PbCdSeTe (R3m)

The starting structure is that of PbSe (Fm-3m), with 1/2 of the Pb replaced by Cd and 1/2 of the Se replaced by Te in one ordered arrangement.

Quantum ESPRESSO relaxed the cell in PBE, with GBRV 1.5 ultrasoft PBE pseudopotentials, cutoffs of 45 Ry for the orbitals and 360 Ry for the density, and Gaussian smearing of 0.02 eV. That geometry also served for the hybrid HSE06 (VASP) and revTPSS (VASP). A copy was also relaxed with the machine-learned potential PET-OMat-S.

Computing times, on virtual CPUs of a shared server
Method | k-points | One run
PBE (Quantum ESPRESSO) | 9×9×9 | 2.1 min on 6 CPUs
revTPSS (VASP) | 9×9×9 | not given
HSE06 (VASP) | 5×5×5 | not given
PET-OMat-S | n/a | under 1 s on 1 CPU
One run is the wall time to compute the 4-atom cell from scratch, at fixed geometry with those k-points, plus any analysis of its bands, orbitals and charges, which differs between methods.

The HSE06 k-mesh misses a band edge, which was reached by a step of 0.46 eV along the PBE bands. Spin-orbit coupling is left out of the properties listed below, though the crystal holds Pb and Te.

The crystal is trigonal, R3m (No. 160, hexagonal axes), with a = 4.361 Å, c = 21.284 Å. Its sites are Se 3a (0, 0, 0.2421); Cd 3a (0, 0, 0.5056); Te 3a (0, 0, 0.7572); Pb 3a (0, 0, 0.9951). Cd has 3 Se at 2.92 and 3 Te at 3.06 Å.

At 0 K, PET-OMat-S finds no imaginary vibration in a supercell of 16 atoms.

Property | Method and value
Band gap (eV) | PBE gives 0.13, HSE06 gives 0.63, revTPSS gives 0.28
Formation energy (eV/atom) | PBE gives −0.417, PET-OMat-S gives −0.424
Volume per atom (Å³) | PBE gives 29.22, PET-OMat-S gives 29.32
Bulk modulus (GPa) | PET-OMat-S gives 45